Computed properties of RuNi3Pt2 (P3m1)

This crystal was modelled from RuNi3Cu2 (P3m1; itself made from Ni by substitution) by replacing Cu by Pt.

PBEsol: plane-wave DFT (VASP), gave the structure
PET-OMat-S: machine-learned potential, relaxed for itself

Computing times, on virtual CPUs of a shared AMD EPYC server
Method | k-points | One run
PBEsol (VASP) | 18×18×3 | not given
r2SCAN (VASP) | 18×18×3 | not given
PET-OMat-S | n/a | under 1 s on 1 CPU
PBEsol+DMFT (w2dynamics) | 22×22×4 | 19 min on 16 CPUs
One run is the wall time to compute the 6-atom cell from scratch, at fixed geometry with those k-points, plus any analysis of its bands, orbitals and charges, which differs between methods. DMFT's k-points and times are for primitive cells, which can have fewer atoms, and one run covers its bands and all the iterations of its loop.

The anisotropy is the energy with the spins across an axis, as a mean over such directions, less that with them along it. Here that axis is the crystal's main axis of symmetry. It is the spin-orbit part alone, with no dipolar or shape energy, for a perfectly ordered crystal at 0 K, from the magnetic force theorem on a finer k-mesh than the one listed (in the first method, 28×28×5). In tests on 17 metals, PBEsol gave the measured sign for 16, but came within a factor of two for only 10. The spins were started parallel, and another order may lie lower.

Method | Formation energy (eV/atom) | Spin moment per atom (μB) | Volume per atom (Å³) | Magnetocrystalline anisotropy (positive for an easy axis), in meV/atom
PBEsol | 0.093 | 0.28 | 12.72 | −0.033
PET-OMat-S | 0.079 | n/a | 13.18 | n/a

It has no band gap in PBEsol, and the states at the Fermi level are mainly Ni d and Pt d. Dynamical mean-field theory (PBEsol+DMFT in w2dynamics; U = 8.5 eV and J = 0.93 eV on Ni d; U = 4.7 eV and J = 0.62 eV on Ru d) describes the paramagnet at 600 K. Such results depend on U and J. The paramagnet is a Fermi liquid. It has a mass enhancement of 2.0 and no large unscreened d moment.

At 0 K, PET-OMat-S finds no imaginary vibration at the zone centre. In PBEsol it is unstable against its elements.

The crystal is trigonal (P3m1). Its primitive cell in JSON:
{"lattice_angstrom": [[2.6471, 0.0, 0.0], [-1.3235, 2.2924, 0.0], [0.0, 0.0, 12.5807]], "species": ["Ni", "Ni", "Ni", "Pt", "Pt", "Ru"], "fractional": [[0.0, 0.0, 0.0018], [0.3333, 0.6667, 0.1554], [0.6667, 0.3333, 0.8526], [0.0, 0.0, 0.4921], [0.3333, 0.6667, 0.6851], [0.6667, 0.3333, 0.313]]}